Relaxed structures: Fe6CoPt2Ni

Films of Fe6CoPt2Ni with (110) faces were cut to different thicknesses. Each has the bulk's composition, and bare surfaces. The in-plane lattice was held at the bulk's, and all atoms relaxed.

The (110) surface of Fe6CoPt2Ni (P4mm), 3.8 Å film, spin-polarized, relaxed in r2SCAN:
20
Lattice="16.3776 0 0 0 3.9081 0 0 0 14.9177" pbc="T T F"
Fe 4.552 1.954 6.328
Fe 11.83 1.954 6.393
Fe 0.021 0 6.533
Pt 6.163 0 6.523
Pt 10.178 0 6.518
Fe 1.581 1.954 6.454
Fe 14.775 1.954 6.489
Ni 3.118 0 6.644
Co 13.287 0 6.571
Fe 8.194 1.954 6.668
Fe 8.194 0 8.249
Ni 3.118 1.954 8.273
Co 13.287 1.954 8.346
Fe 14.775 0 8.428
Fe 0.021 1.954 8.385
Pt 6.163 1.954 8.394
Pt 10.178 1.954 8.4
Fe 1.581 0 8.463
Fe 11.83 0 8.524
Fe 4.552 0 8.59

The (110) surface of Fe6CoPt2Ni (P4mm), 3.8 Å film, spin-polarized, relaxed in PBEsol:
20
Lattice="16.3481 0 0 0 3.8354 0 0 0 14.9177" pbc="T T F"
Fe 11.892 1.918 6.434
Pt 6.479 0 6.535
Pt 10.208 0 6.509
Fe 16.198 0 6.52
Fe 1.329 1.918 6.506
Fe 14.73 1.918 6.49
Co 13.285 0 6.575
Fe 8.335 1.918 6.618
Ni 2.855 0 6.675
Fe 4.604 1.918 6.657
Ni 2.855 1.918 8.243
Fe 4.604 0 8.261
Fe 8.335 0 8.3
Co 13.285 1.918 8.343
Fe 1.329 0 8.412
Fe 14.73 0 8.428
Pt 6.479 1.918 8.383
Pt 10.208 1.918 8.409
Fe 16.198 1.918 8.397
Fe 11.892 0 8.484

The (110) surface of Fe6CoPt2Ni (P4mm), 5.8 Å film, spin-polarized, relaxed in r2SCAN:
30
Lattice="16.3776 0 0 0 3.9081 0 0 0 16.8353" pbc="T T F"
Fe 11.903 1.954 6.281
Fe 16.276 0 6.376
Fe 1.463 1.954 6.417
Fe 14.74 1.954 6.427
Pt 6.458 0 6.544
Pt 10.178 0 6.508
Co 13.329 0 6.505
Fe 4.482 1.954 6.649
Fe 8.369 1.954 6.604
Ni 2.908 0 6.711
Fe 1.292 0 8.418
Fe 4.623 0 8.418
Fe 8.318 0 8.418
Fe 11.924 0 8.418
Fe 14.78 0 8.418
Ni 2.801 1.954 8.418
Pt 6.446 1.954 8.418
Pt 10.283 1.954 8.418
Co 13.295 1.954 8.418
Fe 16.254 1.954 8.418
Ni 2.908 0 10.124
Fe 4.482 1.954 10.187
Fe 8.369 1.954 10.231
Pt 6.458 0 10.291
Pt 10.178 0 10.328
Co 13.329 0 10.33
Fe 1.463 1.954 10.418
Fe 14.74 1.954 10.409
Fe 16.276 0 10.459
Fe 11.903 1.954 10.555

The (110) surface of Fe6CoPt2Ni (P4mm), 5.8 Å film, spin-polarized, relaxed in PBEsol:
30
Lattice="16.3481 0 0 0 3.8354 0 0 0 16.8353" pbc="T T F"
Fe 16.244 0 6.439
Fe 11.924 1.918 6.402
Pt 10.123 0 6.519
Co 13.322 0 6.538
Fe 1.403 1.918 6.465
Fe 14.751 1.918 6.455
Pt 6.429 0 6.553
Fe 8.312 1.918 6.598
Ni 2.908 0 6.724
Fe 4.507 1.918 6.684
Fe 1.292 0 8.418
Fe 4.596 0 8.418
Fe 8.286 0 8.418
Fe 11.909 0 8.418
Fe 14.801 0 8.418
Ni 2.815 1.918 8.418
Pt 6.44 1.918 8.418
Pt 10.188 1.918 8.418
Co 13.334 1.918 8.418
Fe 16.237 1.918 8.418
Ni 2.908 0 10.111
Fe 4.507 1.918 10.151
Fe 8.312 1.918 10.238
Pt 6.429 0 10.282
Pt 10.123 0 10.316
Co 13.322 0 10.298
Fe 16.244 0 10.396
Fe 1.403 1.918 10.37
Fe 11.924 1.918 10.433
Fe 14.751 1.918 10.38

The (110) surface of Fe6CoPt2Ni (P4mm), 7.7 Å film, spin-polarized, relaxed in r2SCAN:
40
Lattice="16.3776 0 0 0 3.9081 0 0 0 18.753" pbc="T T F"
Fe 16.308 0 6.33
Fe 11.898 1.954 6.26
Fe 14.771 1.954 6.348
Fe 1.494 1.954 6.393
Pt 10.17 0 6.489
Co 13.347 0 6.458
Pt 6.344 0 6.568
Fe 4.487 1.954 6.644
Fe 8.338 1.954 6.579
Ni 2.962 0 6.723
Fe 11.94 0 8.338
Fe 16.26 1.954 8.326
Fe 1.324 0 8.374
Fe 8.311 0 8.373
Fe 14.795 0 8.361
Pt 6.452 1.954 8.412
Pt 10.237 1.954 8.401
Co 13.333 1.954 8.365
Fe 4.567 0 8.515
Ni 2.814 1.954 8.462
Fe 4.567 1.954 10.238
Ni 2.814 0 10.291
Pt 6.452 0 10.341
Pt 10.237 0 10.352
Co 13.333 0 10.388
Fe 16.26 0 10.427
Fe 1.324 1.954 10.379
Fe 8.311 1.954 10.38
Fe 11.94 1.954 10.415
Fe 14.795 1.954 10.392
Ni 2.962 1.954 12.03
Fe 4.487 0 12.109
Fe 8.338 0 12.174
Pt 6.344 1.954 12.185
Pt 10.17 1.954 12.264
Co 13.347 1.954 12.295
Fe 1.494 0 12.36
Fe 14.771 0 12.405
Fe 16.308 1.954 12.423
Fe 11.898 0 12.493

The (110) surface of Fe6CoPt2Ni (P4mm), 7.7 Å film, spin-polarized, relaxed in PBEsol:
40
Lattice="16.3481 0 0 0 3.8354 0 0 0 18.753" pbc="T T F"
Fe 16.296 0 6.397
Fe 1.458 1.918 6.447
Fe 14.8 1.918 6.412
Pt 10.152 0 6.549
Co 13.36 0 6.533
Pt 6.295 0 6.579
Fe 8.252 1.918 6.595
Fe 11.936 1.918 6.564
Ni 2.94 0 6.735
Fe 4.478 1.918 6.743
Fe 8.234 0 8.332
Fe 1.31 0 8.374
Fe 11.927 0 8.449
Fe 14.849 0 8.365
Pt 6.429 1.918 8.431
Pt 10.067 1.918 8.432
Co 13.444 1.918 8.398
Fe 16.272 1.918 8.355
Fe 4.531 0 8.515
Ni 2.799 1.918 8.482
Fe 4.531 1.918 10.238
Ni 2.799 0 10.271
Pt 6.429 0 10.322
Pt 10.067 0 10.321
Fe 11.927 1.918 10.304
Co 13.444 0 10.355
Fe 16.272 0 10.398
Fe 1.31 1.918 10.379
Fe 8.234 1.918 10.421
Fe 14.849 1.918 10.388
Fe 4.478 0 12.01
Ni 2.94 1.918 12.018
Fe 8.252 0 12.158
Fe 11.936 0 12.189
Pt 6.295 1.918 12.174
Pt 10.152 1.918 12.204
Co 13.36 1.918 12.22
Fe 1.458 0 12.306
Fe 14.8 0 12.341
Fe 16.296 1.918 12.356
